Crystal record: YSc4InN6 (C2/m)

The starting structure is that of ScN (Fm-3m), with 1/6 of the Sc replaced by Y and 1/6 of the Sc replaced by In in one ordered arrangement.

Method
VASP relaxed the cell in LDA, with PBE PAW potentials (N, Sc_sv, Y_sv, In_d), a 520 eV cutoff, Gaussian smearing of 0.02 eV. That geometry also served for TPSS (VASP) and all-electron PBE (FLEUR). A copy was also relaxed with the machine-learned potential PET-OMat-S.

Computing times, on virtual CPUs of a shared server
Method | k-points | One run
LDA (VASP) | 7×5×7 | not given
PBE (FLEUR) | 7×5×7 | 4.6 min on 8 CPUs
TPSS (VASP) | 7×5×7 | not given
PET-OMat-S | n/a | under 1 s on 1 CPU
One run is the wall time to compute the 12-atom cell from scratch, at fixed geometry with those k-points, plus any analysis of its bands, orbitals and charges, which differs between methods.

Structure
Monoclinic, C2/m (No. 12), with a = 16.660 Å, b = 3.213 Å, c = 5.527 Å, β = 109.0°
N 4i (0.0898, 0, 0.426), 4i (0.4089, 0, 0.071), 4i (0.2505, 0, 0.251)
Sc 4i (0.3308, 0, 0.662), 4i (0.8306, 0, 0.164)
Y 2a (0, 0, 0)
In 2d (0, 1/2, 1/2)

Y has 6 N at 2.33 to 2.34 Å; Sc has 6 N at 2.21 to 2.26 Å; In has 6 N at 2.32 to 2.36 Å.

Stability
At 0 K, PET-OMat-S finds no imaginary vibration in a supercell of 24 atoms.

Properties
Property | Method and value
Band gap (eV) | LDA gives 0.44, TPSS gives 0.57, PBE gives 0.56
Formation energy (eV/atom) | LDA gives −1.861, PET-OMat-S gives −1.536
Volume per atom (Å³) | LDA gives 11.66, PET-OMat-S gives 12.30
Bulk modulus (GPa) | PET-OMat-S gives 180
Harmonic-mean electron mass (m_e) | LDA gives 0.376
Harmonic-mean hole mass (m_e) | LDA gives 0.50

In LDA the gap is indirect; the valence edge is mainly N p; the conduction edge is mainly Sc d.